Relaxed structures: RbHg4As3

In RbHg4As3, a fraction x of the Hg atoms was replaced by Cd. Every composition used one cell of 8 atoms with 4 of these sites, and the atoms and the lattice relaxed.

RbCd4As3 (P4/mmm), relaxed in PBE (Quantum ESPRESSO):
{"group": "P4/mmm", "cell": {"a": 4.566, "c": 10.797}, "sites": [["As", "1a", 0, 0, 0], ["As", "2h", 0.5, 0.5, 0.3079], ["Cd", "4i", 0, 0.5, 0.1664], ["Rb", "1b", 0, 0, 0.5]]}
